Relaxed structures: InGaAl2O6

The amount of N in InGaAl2O6 was varied, by putting it in place of one O atom (site 1 of 2) in cells of 20 and 10 atoms. In each cell the atoms and the lattice relaxed.

N substituting for O (site 1 of 2) in InGaAl2O6 (R3), 8.33% N, spin-polarized, relaxed in PBEsol (VASP):
20
Lattice="-5.0838 0.0046 -0.0105 -2.5379 -4.3564 0.0342 2.562 -1.5364 8.9799" pbc="T T T"
O -1.934 -3.075 0.036
O -4.233 -1.142 0.017
O -1.431 -0.144 0.012
Ga -2.535 -1.459 0.875
Al -2.544 -4.353 1.402
O -3.416 -2.84 2.171
O -0.879 -1.462 2.174
O -5.911 -4.349 2.261
Al -5.072 -2.863 3.086
In -2.537 -1.476 3.757
O -4.217 -4.098 4.518
N -1.445 -3.089 4.492
O 0.607 -1.656 4.518
Ga -2.529 -4.396 5.387
Al 0.047 -3.015 5.884
O -0.849 -4.481 6.743
O -3.334 -3.017 6.729
O -0.851 -1.512 6.656
Al -2.517 -1.533 7.563
In -2.509 -4.444 8.276

N substituting for O (site 1 of 2) in InGaAl2O6 (R3), 16.7% N, spin-polarized, relaxed in PBEsol (VASP):
10
Lattice="5.1478 -0.0033 0.021 -2.5711 -4.3589 0.0698 -0.0207 2.9897 -4.522" pbc="T T T"
O 0.847 1.837 -4.485
N 3.64 2.846 -4.497
O 3.182 -0.097 -4.431
Ga 2.553 1.52 -3.644
Al 2.585 -1.44 -3.057
O 1.663 0.073 -2.344
O 4.273 1.47 -2.284
O -0.862 -1.413 -2.176
Al 0.007 0.08 -1.402
In 0.005 -2.897 -0.677
